Crystal record: Ni2STe (P-4m2)

Ni2STe was derived from Cu2STe (P-4m2) by replacing Cu by Ni.

Our DFT code relaxed the cell in r2SCAN, with our DFT code's soft PAW datasets, plane waves to 500 eV, Gaussian smearing of 0.1 eV. A copy was also relaxed with PBEsol (our DFT code), the machine-learned potential PET-OMat-S and r2SCAN-L (VASP).

Computing times, on virtual CPUs of a shared AMD EPYC server
Method | k-points | One run
r2SCAN (our DFT code) | 10×10×7 | 53 s on 1 CPU
r2SCAN (VASP) | 10×10×7 | not given
PBEsol (our DFT code) | 10×10×7 | 40 s on 1 CPU
r2SCAN-L (VASP) | 10×10×7 | not given
SCAN (VASP) | 10×10×7 | not given
PET-OMat-S | n/a | under 1 s on 1 CPU
PBEsol+DMFT (w2dynamics) | 12×12×10 | not given
One run is the wall time to compute the 4-atom cell from scratch, at fixed geometry with those k-points, plus any analysis of its bands, orbitals and charges, which differs between methods. DMFT's k-points and times are for primitive cells, which can have fewer atoms, and one run covers its bands and all the iterations of its loop.

The cell's proportions changed by 25% as it relaxed. A machine-learned potential finds that this structure, once disturbed, distorts and gains at least 27 meV per atom. The properties listed below are for a state with no moment on Ni. The formation energy's elemental references include the S8 molecule. The Fermi velocity is from interpolated bands, which at times puts it 10 to 20% too low. r2SCAN-L is an orbital-free form of r2SCAN, which takes the density's Laplacian in place of the kinetic energy density. The density of states is a broadened average over interpolated bands, and can be 20% or more from the value at the Fermi level itself.

Property | r2SCAN | PBEsol | PET-OMat-S | r2SCAN-L
Formation energy (eV/atom) | −0.282 | −0.265 | −0.258 | −0.282
Volume per atom (Å³) | 18.53 | 17.99 | 18.93 | 18.80
Density of states at E_F (states/eV per atom) | 0.84 | 0.82 | n/a | 0.93
Highest phonon at Γ (cm⁻¹) | 410 | 434 | 406 | n/a
Mean Fermi velocity (10⁵ m/s) | 3.4 | 3.4 | n/a | 3.2

It has no band gap in r2SCAN. The hybrid HSE06 in our DFT code has no result, as it relaxes the crystal to another structure. Dynamical mean-field theory (PBEsol+DMFT in w2dynamics; U = 8.5 eV and J = 0.93 eV on Ni d; a static U of 3 eV on S p and 2 eV on Te p) describes the paramagnet at 600 K. Such results depend on U and J, and some true Mott insulators stay metals. The paramagnet is a Fermi liquid. It has a mass enhancement of 1.4 and no large unscreened d moment.

At 0 K, r2SCAN finds no imaginary vibration at the zone centre, though PBEsol finds it unstable against strain.

The crystal is tetragonal (P-4m2). Its primitive cell in fractional coordinates:
a, b, c = 3.917, 3.917, 4.831 Å; α, β, γ = 90°, 90°, 90°
S 0.5 0.5 0.5
Ni 0 0.5 0.32
Ni 0.5 0 0.68
Te 0 0 0